Hexagonal Zr3C2N from first principles

Zr3C2N was built from ZrN (P63/mmc) by replacing 66.7% of the N by C in an ordered pattern, then rearranging the C and N atoms into a pattern of space group P63/mcm.

How was it computed?
Structure relaxed by PBEsol in a DFT program. Relaxed separately: the machine-learned potential PET-OMat-S.

Computing times, on virtual CPUs of a shared Intel Xeon (Granite Rapids) server
Method | k-points | One run
PBEsol | 6×7×7 | 55 s on 1 CPU
r2SCAN+D3(BJ)-ATM | 6×7×7 | 36 s on 1 CPU
PET-OMat-S | n/a | under 1 s on 1 CPU
One run is the wall time to compute the 12-atom cell from scratch, at fixed geometry with those k-points, plus any analysis of its bands, orbitals and charges, which differs between methods.

The density of states is a broadened average over interpolated bands, and can be 20% or more from the value at the Fermi level itself. The formation energy's elemental references include diamond-cubic C.

Where are the atoms?
The crystal is hexagonal (P63/mcm). Its primitive cell in extended XYZ format, in Å:
12
Lattice="0 0 -5.3534 4.9039 2.8313 0 4.9039 -2.8313 0" pbc="T T T"
C 0 0 0
C 3.269 0 0
C 0 0 -2.677
C 3.269 0 -2.677
N 6.539 0 0
N 6.539 0 -2.677
Zr 4.932 -0.927 -4.015
Zr 8.145 -0.927 -4.015
Zr 6.539 1.855 -4.015
Zr 6.539 -1.855 -1.338
Zr 4.932 0.927 -1.338
Zr 8.145 0.927 -1.338

What does the calculation predict?
Formation energy (eV/atom): PBEsol gives −1.146, PET-OMat-S gives −1.107
Volume per atom (Å³): PBEsol gives 12.39, PET-OMat-S gives 12.75
Bulk modulus (GPa): PET-OMat-S gives 225
Density of states within 0.4 eV of E_F (states/eV per atom): PBEsol gives 0.32

It has no band gap in PBEsol, and the states at the Fermi level are mainly Zr d and C p.

What is known of its stability?
At 0 K, PET-OMat-S finds no imaginary vibration in a supercell of 24 atoms.